Sc2Al3BN6 (P3m1)

This crystal was derived from In2Al3BN6 (P3m1; itself made from AlN by substitution) by replacing In by Sc.

The geometry is from PBE (ABINIT, 39 Ha cutoff) under symmetry constraints. Single-point runs followed with r2SCAN (VASP) and optB88-vdW (VASP). Values from the machine-learned potential MACE-MPA-0 follow a separate relaxation.

Computing times, on virtual CPUs of a shared server
Method | k-points | One run
PBE (ABINIT) | 9×9×2 | 3.3 min on 12 CPUs
optB88-vdW (VASP) | 9×9×2 | not given
r2SCAN (VASP) | 9×9×2 | not given
MACE-MPA-0 | n/a | under 1 s on 1 CPU
One run is the wall time to compute the 12-atom cell from scratch, at fixed geometry with those k-points, plus any analysis of its bands, orbitals and charges, which differs between methods.

A machine-learned potential finds that this structure, once disturbed, distorts and gains at least 150 meV per atom.

Band gap (eV): r2SCAN gives 2.61, optB88-vdW gives 2.27
Volume per atom (Å³): PBE gives 11.21, MACE-MPA-0 gives 11.16
Harmonic-mean electron mass (m_e): r2SCAN gives 0.693, optB88-vdW gives 0.688
Harmonic-mean hole mass (m_e): r2SCAN gives 1.47, optB88-vdW gives 1.39

At 0 K, MACE-MPA-0 finds it unstable, with imaginary vibration at the zone centre (down to 58i cm⁻¹).

The crystal is trigonal (P3m1). Its primitive cell in POSCAR format:
Sc2Al3BN6
1.0
3.1914 0 0
-1.5957 2.7639 0
0 0 15.2569
B N Al Sc
1 6 3 2
Direct
0.3333 0.6667 0.6781
0.6667 0.3333 0.2908
0.3333 0.6667 0.1278
0.6667 0.3333 0.6468
0.3333 0.6667 0.4528
0.6667 0.3333 0.9635
0.3333 0.6667 0.774
0.6667 0.3333 0.1658
0.3333 0.6667 0.3289
0.3333 0.6667 0.0029
0.6667 0.3333 0.5061
0.6667 0.3333 0.8225

Sc has 4 N at 1.99 to 2.15 Å; Al has 4 N at 1.89 to 1.94 Å; B has 4 N at 1.46 to 1.90 Å.